Relaxed structures: CaMgAl4

The amount of Cd in CaMgAl4 was varied, by putting it in place of one Al atom in cells of 48, 24 and 6 atoms. In each cell the atoms and the lattice relaxed.

CaMgAl4 (F-43m), relaxed in r2SCAN+rVV10 (our DFT code):
{"group": "F-43m", "cell": {"a": 7.806}, "sites": [["Al", "16e", 0.1249, 0.1249, 0.6249], ["Ca", "4a", 0, 0, 0], ["Mg", "4c", 0.25, 0.25, 0.25]]}

CaMgAl4 (F-43m), relaxed in HISS+SOC (our DFT code):
{"group": "F-43m", "cell": {"a": 7.842}, "sites": [["Al", "16e", 0.1249, 0.1249, 0.6249], ["Ca", "4a", 0, 0, 0], ["Mg", "4c", 0.25, 0.25, 0.25]]}

Cd substituting for Al in CaMgAl4 (F-43m), 3.12% Cd, relaxed in r2SCAN (our DFT code) (doubtful: the k-mesh, or the interpolation on it, may be too coarse):
{"group": "R3m", "cell": {"a": 10.983, "c": 27.603}, "sites": [["Al", "3a", 0, 0, 0.3126], ["Al", "9b", 0.0834, 0.1668, 0.2291], ["Al", "9b", 0.0839, 0.1678, 0.7266], ["Al", "9b", 0.1664, 0.0832, 0.3964], ["Al", "9b", 0.1668, 0.3337, 0.1464], ["Al", "9b", 0.1671, 0.3342, 0.6463], ["Al", "9b", 0.1673, 0.0837, 0.8992], ["Al", "18c", 0.0834, 0.4167, 0.73], ["Al", "18c", 0.0837, 0.4169, 0.2295], ["Ca", "3a", 0, 0, 0.0011], ["Ca", "3a", 0, 0, 0.5003], ["Ca", "9b", 0.0016, 0.5008, 0.9995], ["Ca", "9b", 0.1669, 0.3337, 0.8332], ["Cd", "3a", 0, 0, 0.8128], ["Mg", "3a", 0, 0, 0.1242], ["Mg", "3a", 0, 0, 0.6236], ["Mg", "9b", 0.0005, 0.5003, 0.6233], ["Mg", "9b", 0.0079, 0.504, 0.1229]]}

Cd substituting for Al in CaMgAl4 (F-43m), 3.12% Cd, relaxed in PBEsol (our DFT code) (doubtful: the k-mesh, or the interpolation on it, may be too coarse):
{"group": "R3m", "cell": {"a": 11.026, "c": 27.18}, "sites": [["Al", "3a", 0, 0, 0.3124], ["Al", "9b", 0.0833, 0.1667, 0.2289], ["Al", "9b", 0.0838, 0.1676, 0.7265], ["Al", "9b", 0.1666, 0.0833, 0.3961], ["Al", "9b", 0.1668, 0.3336, 0.146], ["Al", "9b", 0.1672, 0.0836, 0.8984], ["Al", "9b", 0.1672, 0.3344, 0.6459], ["Al", "18c", 0.0832, 0.4165, 0.7295], ["Al", "18c", 0.0834, 0.4166, 0.2291], ["Ca", "3a", 0, 0, 0.0011], ["Ca", "3a", 0, 0, 0.5004], ["Ca", "9b", 0.0011, 0.5005, 0.9996], ["Ca", "9b", 0.1671, 0.3341, 0.8333], ["Cd", "3a", 0, 0, 0.8124], ["Mg", "3a", 0, 0, 0.1253], ["Mg", "3a", 0, 0, 0.6244], ["Mg", "9b", 0.0009, 0.5004, 0.6247], ["Mg", "9b", 0.0065, 0.5032, 0.1245]]}

Cd substituting for Al in CaMgAl4 (F-43m), 3.12% Cd, relaxed in r2SCAN+rVV10 (our DFT code) (doubtful: the k-mesh, or the interpolation on it, may be too coarse):
{"group": "R3m", "cell": {"a": 10.962, "c": 27.551}, "sites": [["Al", "3a", 0, 0, 0.3126], ["Al", "9b", 0.0834, 0.1668, 0.2292], ["Al", "9b", 0.0839, 0.1678, 0.7267], ["Al", "9b", 0.1665, 0.0832, 0.3963], ["Al", "9b", 0.1668, 0.3337, 0.1464], ["Al", "9b", 0.1671, 0.3342, 0.6463], ["Al", "9b", 0.1673, 0.0837, 0.899], ["Al", "18c", 0.0835, 0.4167, 0.73], ["Al", "18c", 0.0838, 0.4169, 0.2295], ["Ca", "3a", 0, 0, 0.0011], ["Ca", "3a", 0, 0, 0.5003], ["Ca", "9b", 0.0015, 0.5008, 0.9995], ["Ca", "9b", 0.1669, 0.3338, 0.8332], ["Cd", "3a", 0, 0, 0.8128], ["Mg", "3a", 0, 0, 0.1241], ["Mg", "3a", 0, 0, 0.6235], ["Mg", "9b", 0.0002, 0.5001, 0.6234], ["Mg", "9b", 0.0076, 0.5038, 0.123]]}

Cd substituting for Al in CaMgAl4 (F-43m), 3.12% Cd, relaxed in OFR2 (VASP) (doubtful: the k-mesh, or the interpolation on it, may be too coarse):
{"group": "R3m", "cell": {"a": 10.92, "c": 27.505}, "sites": [["Al", "3a", 0, 0, 0.3127], ["Al", "9b", 0.0834, 0.1668, 0.2292], ["Al", "9b", 0.0839, 0.1678, 0.7268], ["Al", "9b", 0.1665, 0.0833, 0.3965], ["Al", "9b", 0.167, 0.334, 0.1465], ["Al", "9b", 0.1673, 0.3346, 0.6465], ["Al", "9b", 0.1674, 0.0837, 0.8989], ["Al", "18c", 0.0001, 0.2499, 0.0636], ["Al", "18c", 0.0837, 0.4169, 0.2296], ["Ca", "3a", 0, 0, 0.001], ["Ca", "3a", 0, 0, 0.5003], ["Ca", "9b", 0.0015, 0.5008, 0.9995], ["Ca", "9b", 0.167, 0.3339, 0.8332], ["Cd", "3a", 0, 0, 0.8128], ["Mg", "3a", 0, 0, 0.1236], ["Mg", "3a", 0, 0, 0.6232], ["Mg", "9b", 0, 0.5, 0.6227], ["Mg", "9b", 0.0071, 0.5036, 0.1224]]}

Cd substituting for Al in CaMgAl4 (F-43m), 3.12% Cd, relaxed in HISS+SOC (our DFT code) (doubtful: the k-mesh, or the interpolation on it, may be too coarse):
{"group": "R3m", "cell": {"a": 10.98, "c": 27.895}, "sites": [["Al", "3a", 0, 0, 0.3128], ["Al", "9b", 0.0834, 0.1669, 0.2292], ["Al", "9b", 0.084, 0.1679, 0.7264], ["Al", "9b", 0.1664, 0.0832, 0.3966], ["Al", "9b", 0.1669, 0.3338, 0.1466], ["Al", "9b", 0.1672, 0.3344, 0.6465], ["Al", "9b", 0.1674, 0.0837, 0.8995], ["Al", "18c", 0.0836, 0.4168, 0.7303], ["Al", "18c", 0.084, 0.4172, 0.2296], ["Ca", "3a", 0, 0, 0.0011], ["Ca", "3a", 0, 0, 0.5003], ["Ca", "9b", 0.0019, 0.501, 0.9994], ["Ca", "9b", 0.1671, 0.3343, 0.8332], ["Cd", "3a", 0, 0, 0.8129], ["Mg", "3a", 0, 0, 0.1234], ["Mg", "3a", 0, 0, 0.623], ["Mg", "9b", 0.0004, 0.5002, 0.6228], ["Mg", "9b", 0.0079, 0.5039, 0.1223]]}

Cd substituting for Al in CaMgAl4 (F-43m), 3.12% Cd, relaxed in HSE06 (our DFT code) (doubtful: the k-mesh, or the interpolation on it, may be too coarse):
{"group": "R3m", "cell": {"a": 10.987, "c": 27.992}, "sites": [["Al", "3a", 0, 0, 0.3128], ["Al", "9b", 0.0834, 0.1668, 0.2293], ["Al", "9b", 0.0839, 0.1679, 0.7264], ["Al", "9b", 0.1665, 0.0832, 0.3967], ["Al", "9b", 0.1669, 0.3339, 0.1466], ["Al", "9b", 0.1672, 0.3345, 0.6465], ["Al", "9b", 0.1675, 0.0837, 0.8996], ["Al", "18c", 0.0835, 0.4168, 0.7304], ["Al", "18c", 0.084, 0.4171, 0.2296], ["Ca", "3a", 0, 0, 0.0011], ["Ca", "3a", 0, 0, 0.5003], ["Ca", "9b", 0.002, 0.501, 0.9994], ["Ca", "9b", 0.1671, 0.3343, 0.8332], ["Cd", "3a", 0, 0, 0.813], ["Mg", "3a", 0, 0, 0.1233], ["Mg", "3a", 0, 0, 0.6228], ["Mg", "9b", 0.0002, 0.5001, 0.6226], ["Mg", "9b", 0.0076, 0.5038, 0.1221]]}

Cd substituting for Al in CaMgAl4 (F-43m), 3.12% Cd, relaxed in LDA (CP2K) (doubtful: the k-mesh, or the interpolation on it, may be too coarse):
{"group": "R3m", "cell": {"a": 10.855, "c": 27.286}, "sites": [["Al", "3a", 0, 0, 0.3128], ["Al", "9b", 0.0835, 0.1669, 0.2293], ["Al", "9b", 0.0838, 0.1677, 0.7266], ["Al", "9b", 0.1664, 0.0832, 0.3962], ["Al", "9b", 0.1668, 0.3335, 0.1464], ["Al", "9b", 0.167, 0.0835, 0.8987], ["Al", "9b", 0.1672, 0.3344, 0.6463], ["Al", "18c", 0.0836, 0.4166, 0.7298], ["Al", "18c", 0.0838, 0.4167, 0.2294], ["Ca", "3a", 0, 0, 0.0008], ["Ca", "3a", 0, 0, 0.5002], ["Ca", "9b", 0.0011, 0.5006, 0.9996], ["Ca", "9b", 0.1669, 0.3338, 0.8332], ["Cd", "3a", 0, 0, 0.8129], ["Mg", "3a", 0, 0, 0.1241], ["Mg", "3a", 0, 0, 0.6234], ["Mg", "9b", 0.0047, 0.5024, 0.1237], ["Mg", "9b", 0.1669, 0.3339, 0.957]]}

Cd substituting for Al in CaMgAl4 (F-43m), 6.25% Cd, relaxed in r2SCAN (our DFT code):
{"group": "R3m", "cell": {"a": 11.063, "c": 13.69}, "sites": [["Al", "9b", 0.0835, 0.1669, 0.5457], ["Al", "9b", 0.1668, 0.0834, 0.204], ["Al", "9b", 0.167, 0.334, 0.708], ["Al", "18c", 0.083, 0.4162, 0.541], ["Ca", "3a", 0, 0, 0.9972], ["Ca", "9b", 0.0005, 0.5002, 0.0004], ["Cd", "3a", 0, 0, 0.375], ["Mg", "3a", 0, 0, 0.7497], ["Mg", "9b", 0.0052, 0.5026, 0.7526]]}

Cd substituting for Al in CaMgAl4 (F-43m), 6.25% Cd, relaxed in PBEsol (our DFT code):
{"group": "R3m", "cell": {"a": 11.039, "c": 13.649}, "sites": [["Al", "9b", 0.0834, 0.1668, 0.5453], ["Al", "9b", 0.1668, 0.0834, 0.2046], ["Al", "9b", 0.167, 0.3341, 0.7081], ["Al", "18c", 0.083, 0.4163, 0.5411], ["Ca", "3a", 0, 0, 0.9976], ["Ca", "9b", 0, 0.5, 0.0003], ["Cd", "3a", 0, 0, 0.375], ["Mg", "3a", 0, 0, 0.75], ["Mg", "9b", 0.004, 0.502, 0.752]]}

Cd substituting for Al in CaMgAl4 (F-43m), 6.25% Cd, relaxed in r2SCAN+rVV10 (our DFT code):
{"group": "R3m", "cell": {"a": 11.043, "c": 13.659}, "sites": [["Al", "9b", 0.0834, 0.1669, 0.5457], ["Al", "9b", 0.1668, 0.0834, 0.2042], ["Al", "9b", 0.167, 0.334, 0.708], ["Al", "18c", 0.0829, 0.4162, 0.541], ["Ca", "3a", 0, 0, 0.9973], ["Ca", "9b", 0.0005, 0.5003, 0.0005], ["Cd", "3a", 0, 0, 0.375], ["Mg", "3a", 0, 0, 0.7496], ["Mg", "9b", 0.0048, 0.5024, 0.7524]]}

Cd substituting for Al in CaMgAl4 (F-43m), 6.25% Cd, relaxed in OFR2 (VASP):
{"group": "R3m", "cell": {"a": 11.009, "c": 13.619}, "sites": [["Al", "9b", 0.0835, 0.1669, 0.5456], ["Al", "9b", 0.1669, 0.0834, 0.2046], ["Al", "9b", 0.1674, 0.3348, 0.7079], ["Al", "18c", 0, 0.2504, 0.874], ["Ca", "3a", 0, 0, 0.9973], ["Ca", "9b", 0.0004, 0.5002, 0.0005], ["Cd", "3a", 0, 0, 0.3753], ["Mg", "3a", 0, 0, 0.7491], ["Mg", "9b", 0.0048, 0.5024, 0.7527]]}

Cd substituting for Al in CaMgAl4 (F-43m), 6.25% Cd, relaxed in HISS+SOC (our DFT code):
{"group": "R3m", "cell": {"a": 11.104, "c": 13.73}, "sites": [["Al", "9b", 0.0834, 0.1668, 0.5458], ["Al", "9b", 0.1669, 0.0835, 0.204], ["Al", "9b", 0.167, 0.3341, 0.7081], ["Al", "18c", 0, 0.2502, 0.8744], ["Ca", "3a", 0, 0, 0.9973], ["Ca", "9b", 0, 0.5, 0.0003], ["Cd", "3a", 0, 0, 0.3749], ["Mg", "3a", 0, 0, 0.7498], ["Mg", "9b", 0.0048, 0.5024, 0.7523]]}

Cd substituting for Al in CaMgAl4 (F-43m), 6.25% Cd, relaxed in HSE06 (our DFT code):
{"group": "R3m", "cell": {"a": 11.118, "c": 13.758}, "sites": [["Al", "9b", 0.0834, 0.1667, 0.546], ["Al", "9b", 0.167, 0.0835, 0.2038], ["Al", "9b", 0.1671, 0.3341, 0.7081], ["Al", "18c", 0, 0.2502, 0.8743], ["Ca", "3a", 0, 0, 0.9972], ["Ca", "9b", 0.0002, 0.5001, 0.0003], ["Cd", "3a", 0, 0, 0.3749], ["Mg", "3a", 0, 0, 0.7499], ["Mg", "9b", 0.0048, 0.5024, 0.7524]]}

Cd substituting for Al in CaMgAl4 (F-43m), 25% Cd, relaxed in r2SCAN (our DFT code):
6
Lattice="0 3.8964 3.8964 4.0544 -0.158 4.0544 3.8964 3.8964 0" pbc="T T T"
Al 3.002 2.838 3.002
Al 4.954 4.791 3.002
Ca 3.906 7.783 3.906
Cd 5.032 2.761 5.032
Al 3.002 4.791 4.954
Mg 5.864 5.825 5.864

Cd substituting for Al in CaMgAl4 (F-43m), 25% Cd, relaxed in PBEsol (our DFT code):
6
Lattice="0 3.8994 3.8994 4.016 -0.1166 4.016 3.8994 3.8994 0" pbc="T T T"
Al 2.981 2.866 2.981
Al 4.933 4.818 2.981
Ca 3.909 7.789 3.909
Al 2.981 4.818 4.933
Cd 4.99 2.809 4.99
Mg 5.873 5.825 5.873

Cd substituting for Al in CaMgAl4 (F-43m), 25% Cd, relaxed in LDA (GPAW):
6
Lattice="0 3.8397 3.8397 3.9875 -0.1478 3.9875 3.8397 3.8397 0" pbc="T T T"
Al 2.951 2.805 2.951
Al 4.874 4.728 2.951
Ca 3.846 7.673 3.846
Cd 4.947 2.732 4.947
Al 2.951 4.728 4.874
Mg 5.795 5.724 5.795

Cd substituting for Al in CaMgAl4 (F-43m), 25% Cd, relaxed in r2SCAN+rVV10 (our DFT code):
6
Lattice="0 3.8943 3.8943 4.032 -0.1377 4.032 3.8943 3.8943 0" pbc="T T T"
Al 2.989 2.849 2.989
Al 4.94 4.799 2.989
Ca 3.904 7.779 3.904
Al 2.989 4.799 4.94
Cd 5.008 2.781 5.008
Mg 5.862 5.821 5.862

Cd substituting for Al in CaMgAl4 (F-43m), 25% Cd, relaxed in OFR2 (VASP):
6
Lattice="0 3.8601 3.8601 4.0482 -0.1881 4.0482 3.8601 3.8601 0" pbc="T T T"
Al 2.993 2.795 2.993
Al 4.925 4.728 2.993
Ca 3.867 7.713 3.867
Al 2.993 4.728 4.925
Cd 5.019 2.701 5.019
Mg 5.811 5.769 5.811

Cd substituting for Al in CaMgAl4 (F-43m), 25% Cd, relaxed in HISS+SOC (our DFT code):
6
Lattice="0 3.9195 3.9195 4.0667 -0.1471 4.0667 3.9195 3.9195 0" pbc="T T T"
Al 3.012 2.863 3.012
Al 4.976 4.827 3.012
Ca 3.932 7.826 3.932
Cd 5.047 2.792 5.047
Al 3.012 4.827 4.976
Mg 5.903 5.856 5.903

Cd substituting for Al in CaMgAl4 (F-43m), 25% Cd, relaxed in HSE06 (our DFT code):
6
Lattice="0 3.9051 3.9051 4.1018 -0.1967 4.1018 3.9051 3.9051 0" pbc="T T T"
Al 3.026 2.828 3.026
Al 4.982 4.785 3.026
Ca 3.916 7.799 3.916
Al 3.026 4.785 4.982
Cd 5.078 2.732 5.078
Mg 5.896 5.819 5.896
